Relaxed structures: HfZrS4

A uniaxial stress strained a sheet of HfZrS4 in its plane, at right angles to a shortest lattice vector. Positive strain is tensile. The atoms and the rest of the lattice relaxed, so that the only stress is the imposed one.

A sheet of HfZrS4, +1% uniaxial strain in its plane, at right angles to a shortest lattice vector, relaxed in PBE (Quantum ESPRESSO):
6
Lattice="6.4133 0 0 0 3.6615 0 0 0 15.9214" pbc="T T F"
S 4.265 0 6.522
S 1.089 1.831 6.519
Zr 0 0 7.961
Hf 3.207 1.831 7.961
S 2.148 0 9.399
S 5.324 1.831 9.403

A sheet of HfZrS4, +2% uniaxial strain in its plane, at right angles to a shortest lattice vector, relaxed in PBE (Quantum ESPRESSO):
6
Lattice="6.4768 0 0 0 3.6555 0 0 0 15.9214" pbc="T T F"
S 4.311 0 6.529
S 1.105 1.828 6.526
Zr 0 0 7.961
Hf 3.238 1.828 7.961
S 2.165 0 9.392
S 5.372 1.828 9.395

A sheet of HfZrS4, +3% uniaxial strain in its plane, at right angles to a shortest lattice vector, relaxed in PBE (Quantum ESPRESSO):
6
Lattice="6.5403 0 0 0 3.65 0 0 0 15.9214" pbc="T T F"
S 4.358 0 6.536
S 1.12 1.825 6.534
Zr 0 0 7.961
Hf 3.27 1.825 7.961
S 2.183 0 9.385
S 5.42 1.825 9.388

A sheet of HfZrS4, +3% uniaxial strain in its plane, at right angles to a shortest lattice vector, other dimensions held, relaxed in PBE (Quantum ESPRESSO):
6
Lattice="6.5403 0 0 0 3.668 0 0 0 15.9214" pbc="T T F"
S 4.355 0 6.54
S 1.118 1.834 6.538
Zr 0 0 7.961
Hf 3.27 1.834 7.961
S 2.185 0 9.381
S 5.422 1.834 9.383
